Relaxed structures: PdAu3In2

Films of PdAu3In2 were cut with (001) or (100) faces. Each has the bulk's composition, and bare surfaces. Indices refer to the conventional cell of the ordered crystal (C2/m). The in-plane lattice was held at the bulk's, and all atoms relaxed.

The (001) surface of PdAu3In2 (C2/m), 8.9 Å film, relaxed in PBEsol:
12
Lattice="6.7891 0.0002 0 -1.0437 3.6167 0 0 0 20.5125" pbc="T T F"
In 2.484 2.676 6.789
In 5.484 1.583 6.983
Pd 1.116 0.322 7.254
Au 3.389 0.978 8.988
Au 0.75 2.175 9.26
Au 4.926 3.381 9.293
Au 2.957 2.812 11.219
Au 1.388 0.4 11.253
Au 5.537 1.598 11.525
Pd 1.021 2.254 13.259
In 3.443 0.993 13.529
In 5.399 3.517 13.723

The (100) surface of PdAu3In2 (C2/m), 12.0 Å film, relaxed in PBEsol:
24
Lattice="3.7643 0 0 0 9.638 0 0 0 24.1527" pbc="T T F"
In 1.882 9.59 6.428
Au 0 5.312 6.715
Au 0 1.637 7.692
Pd 1.882 7.101 7.682
Au 1.882 3.676 7.924
In 0 8.692 8.909
In 0 5.687 9.334
Au 1.882 0.943 9.861
Au 0 3.033 10.236
Pd 1.882 7.351 10.566
In 1.882 4.684 11.573
Au 0 9.562 11.72
Au 1.882 2.089 12.432
In 0 6.967 12.58
Pd 0 4.3 13.587
Au 1.882 8.617 13.916
Au 0 1.07 14.291
In 1.882 5.964 14.818
In 1.882 2.959 15.244
Au 0 7.975 16.229
Au 1.882 0.376 16.46
Pd 0 4.549 16.471
Au 1.882 6.339 17.438
In 0 2.061 17.724
